Crystal record: TaWMo2N4 (P2/m)

The starting structure is that of MoN (P6_3/mmc), with 1/4 of the Mo replaced by Ta and 1/4 of the Mo replaced by W in one ordered arrangement.

PBEsol: plane-wave DFT (VASP), gave the structure
PET-OMat-S: machine-learned potential, relaxed for itself

Computing times, on virtual CPUs of a shared server
Method | k-points | One run
PBEsol (VASP) | 7×13×6 | 2.7 min on 2 CPUs
r2SCAN (VASP) | 7×13×6 | 3.2 min on 8 CPUs
PET-OMat-S | n/a | under 1 s on 1 CPU
One run is the wall time to compute the 8-atom cell from scratch, at fixed geometry with those k-points, plus any analysis of its bands, orbitals and charges, which differs between methods.

The density of states is a broadened average over interpolated bands, and can be 20% or more from the value at the Fermi level itself.

Formation energy (eV/atom): PBEsol gives −0.725, PET-OMat-S gives −0.577
Volume per atom (Å³): PBEsol gives 10.04, PET-OMat-S gives 10.27
Bulk modulus (GPa): PET-OMat-S gives 350
Density of states at E_F (states/eV per atom): PBEsol gives 0.44

It has no band gap in PBEsol.

At 0 K, PET-OMat-S finds it unstable, with imaginary vibration at the zone centre (down to 69i cm⁻¹).

data_TaWMo2N4
_symmetry_space_group_name_H-M 'P2/m'
_symmetry_Int_Tables_number 10
_cell_length_a 4.914
_cell_length_b 2.862
_cell_length_c 5.712
_cell_angle_alpha 90
_cell_angle_beta 90.12
_cell_angle_gamma 90
loop_
_atom_site_label
_atom_site_fract_x
_atom_site_fract_y
_atom_site_fract_z
N1 0.1633 0.5 0.7529
N2 0.334 0 0.248
Mo1 0 0 0.5
Mo2 0.5 0.5 0
Ta1 0.5 0.5 0.5
W1 0 0 0